Crystal record: Cu3AlIn2Se6 (C2)

This crystal was built from CuAlSe2 (P-4m2) by replacing 66.7% of the Al by In in an ordered pattern.

Method
We optimised the atoms and lattice with plane-wave rVV10 in our DFT code, keeping the symmetry. We then ran the hybrid HISS+SOC (our DFT code) on the result. For comparison we relaxed it with the hybrid HSE06+D3(BJ) (our DFT code) and r2SCAN+D3(BJ) (our DFT code).

Computing times, on virtual CPUs of a shared AMD EPYC server
Method | k-points | One run
rVV10 (our DFT code) | 5×5×4 | 2.3 min on 1 CPU
r2SCAN+D3(BJ) (our DFT code) | 5×5×4 | 83 s on 1 CPU
TASK (GPAW) | 5×5×4 | not given
HISS+SOC (our DFT code) | 3×3×2 | 4.5 min on 6 CPUs
HSE06+D3(BJ) (our DFT code) | 3×3×2 | 73 s on 2 CPUs
One run is the wall time to compute the 12-atom cell from scratch, at fixed geometry with those k-points, plus any analysis of its bands, orbitals and charges, which differs between methods. Semilocal runs correct the energies, forces and stresses of HSE06+D3(BJ) (our DFT code) for a coarse k-mesh, and a single run's time leaves them out.

HSE06+D3(BJ) (our DFT code): In tests on layered crystals, this functional made a layer's own lattice about 1% too small, and put the layers about 3% too close. HISS is a doubly range-separated hybrid on PBE, with exact exchange only at middle range. The HSE06+D3(BJ) k-mesh is coarse, which can put its gap about 0.1 eV off. The geometry comes from the rVV10 functional, which tends to make lattice constants too large, by up to about 3%.

Structure
Monoclinic, C2 (No. 5), with a = 12.531 Å, b = 5.803 Å, c = 8.058 Å, β = 106.0°
In 4c (0.1643, 0.668, 0.326)
Al 2a (0, 0.167, 0)
Cu 4c (0.1639, 0.163, 0.327), 2a (0, 0.665, 0)
Se 4c (0.1501, 0.420, 0.596), 4c (0.4802, 0.437, 0.245), 4c (0.1713, 0.395, 0.057)

Stability
At 0 K, rVV10 finds no imaginary vibration at the zone centre. Its rVV10 energy of mixing from CuAlSe2 and CuInSe2 in the P-4m2 structure is −8 meV/atom.

Properties
Property | rVV10 | HSE06+D3(BJ) | HISS+SOC | r2SCAN+D3(BJ)
Band gap (eV) | 0.07 | 1.17 | 1.36 | 0.69
Formation energy (eV/atom) | −0.320 | −0.479 | n/a | −0.456
Volume per atom (Å³) | 23.47 | 21.20 | n/a | 22.59
Bulk modulus (GPa) | 30 | n/a | n/a | 30
Harmonic-mean electron mass (m_e) | n/a | 0.169 | n/a | 0.169
Harmonic-mean hole mass (m_e) | n/a | 0.34 | n/a | 0.41
Shear modulus (GPa) | 14 | n/a | n/a | 17

The rVV10 gap is so narrow that the bands may be crossed or inverted.